Relaxed structures: BaCaZn

Films of BaCaZn were cut with (100), (110) or (101) faces. Each has the bulk's composition, and bare surfaces. Indices refer to the conventional cell of the ordered crystal (P4/nmm). The in-plane lattice was held at the bulk's, and all atoms relaxed.

BaCaZn (P4/nmm), relaxed in PBEsol:
{"group": "P4/nmm", "origin": 2, "cell": {"a": 3.846, "c": 13.775}, "sites": [["Ba", "2c", 0.25, 0.25, 0.8658], ["Ca", "2c", 0.25, 0.25, 0.6012], ["Zn", "2c", 0.25, 0.25, 0.2847]]}

The (100) surface of BaCaZn (P4/nmm), 9.6 Å film, relaxed in r2SCAN:
15
Lattice="3.9169 0 0 0 14.1918 0 0 0 20.6911" pbc="T T F"
Ba 0 12.038 6.352
Zn 0 4.723 6.639
Ca 0 8.126 6.567
Ba 1.958 2.018 8.147
Zn 1.958 10.033 8.163
Ca 1.958 5.684 8.655
Zn 0 3.804 10.346
Ca 0 8.636 10.346
Ba 0 12.323 10.346
Ca 1.958 5.684 12.036
Ba 1.958 2.018 12.544
Zn 1.958 10.033 12.528
Zn 0 4.723 14.053
Ca 0 8.126 14.124
Ba 0 12.038 14.339

The (100) surface of BaCaZn (P4/nmm), 9.6 Å film, relaxed in PBEsol:
15
Lattice="3.8455 0 0 0 13.7748 0 0 0 20.6911" pbc="T T F"
Ba 0 11.759 6.425
Ca 0 7.91 6.62
Zn 0 4.491 6.686
Ba 1.923 1.891 8.185
Zn 1.923 9.806 8.234
Ca 1.923 5.506 8.676
Zn 0 3.641 10.346
Ca 0 8.391 10.346
Ba 0 12.019 10.346
Ca 1.923 5.506 12.015
Ba 1.923 1.891 12.506
Zn 1.923 9.806 12.457
Zn 0 4.491 14.006
Ca 0 7.91 14.071
Ba 0 11.759 14.267

The (110) surface of BaCaZn (P4/nmm), 10.9 Å film, relaxed in r2SCAN:
24
Lattice="14.1918 0 0 0 5.5393 0 0 0 21.1576" pbc="T T F"
Ba 2.126 1.385 6.01
Ba 12.066 4.154 6.01
Zn 9.936 1.385 6.667
Zn 4.256 4.154 6.667
Ca 5.833 1.385 6.795
Ca 8.359 4.154 6.795
Zn 3.765 1.385 9.02
Zn 10.427 4.154 9.02
Ba 12.388 1.385 9.088
Ba 1.803 4.154 9.088
Ca 8.673 1.385 9.391
Ca 5.519 4.154 9.391
Ca 5.519 1.385 11.767
Ca 8.673 4.154 11.767
Ba 1.803 1.385 12.07
Zn 10.427 1.385 12.137
Zn 3.765 4.154 12.137
Ba 12.388 4.154 12.07
Ca 8.359 1.385 14.363
Ca 5.833 4.154 14.363
Zn 4.256 1.385 14.491
Zn 9.936 4.154 14.491
Ba 12.066 1.385 15.147
Ba 2.126 4.154 15.147

The (110) surface of BaCaZn (P4/nmm), 10.9 Å film, relaxed in PBEsol:
24
Lattice="13.7748 0 0 0 5.4384 0 0 0 21.1576" pbc="T T F"
Ba 1.974 1.36 6.126
Ba 11.8 4.079 6.126
Zn 9.739 1.36 6.741
Zn 4.036 4.079 6.741
Ca 5.635 1.36 6.809
Ca 8.14 4.079 6.809
Zn 3.629 1.36 9.05
Zn 10.145 4.079 9.05
Ba 12.083 1.36 9.14
Ba 1.692 4.079 9.14
Ca 8.411 1.36 9.395
Ca 5.364 4.079 9.395
Ca 5.364 1.36 11.763
Ca 8.411 4.079 11.763
Ba 1.692 1.36 12.017
Ba 12.083 4.079 12.017
Zn 10.145 1.36 12.108
Zn 3.629 4.079 12.108
Ca 8.14 1.36 14.348
Ca 5.635 4.079 14.348
Zn 4.036 1.36 14.417
Zn 9.739 4.079 14.417
Ba 11.8 1.36 15.032
Ba 1.974 4.079 15.032

The (101) surface of BaCaZn (P4/nmm), 11.1 Å film, relaxed in r2SCAN:
18
Lattice="14.7224 0 0 0 3.9169 0 0 0 23.8546" pbc="T T F"
Zn 4.631 1.958 7.004
Ba 1.737 0 7.52
Ca 7.89 1.958 7.69
Ba 11.819 1.958 8.423
Ca 5.004 0 9.204
Zn 9.355 0 9.741
Zn 2.762 1.958 10.127
Ba 0.193 0 11.437
Ca 7.338 1.958 11.365
Ba 10.803 1.958 12.417
Ca 3.658 0 12.489
Zn 8.235 0 13.727
Zn 1.641 1.958 14.113
Ca 5.993 1.958 14.651
Ba 13.9 0 15.432
Ca 3.107 0 16.165
Ba 9.259 1.958 16.334
Zn 6.366 0 16.851

The (101) surface of BaCaZn (P4/nmm), 11.1 Å film, relaxed in PBEsol:
18
Lattice="14.3015 0 0 0 3.8455 0 0 0 23.8546" pbc="T T F"
Zn 4.453 1.923 7.038
Ba 1.624 0 7.588
Ca 7.696 1.923 7.767
Ba 11.557 1.923 8.493
Ca 4.857 0 9.232
Zn 9.145 0 9.827
Zn 2.615 1.923 10.148
Ba 0.119 0 11.447
Ca 7.144 1.923 11.381
Ba 10.564 1.923 12.407
Ca 3.538 0 12.474
Zn 8.067 0 13.706
Zn 1.537 1.923 14.028
Ca 5.825 1.923 14.622
Ba 13.426 0 15.361
Ca 2.986 0 16.088
Ba 9.058 1.923 16.267
Zn 6.229 0 16.816
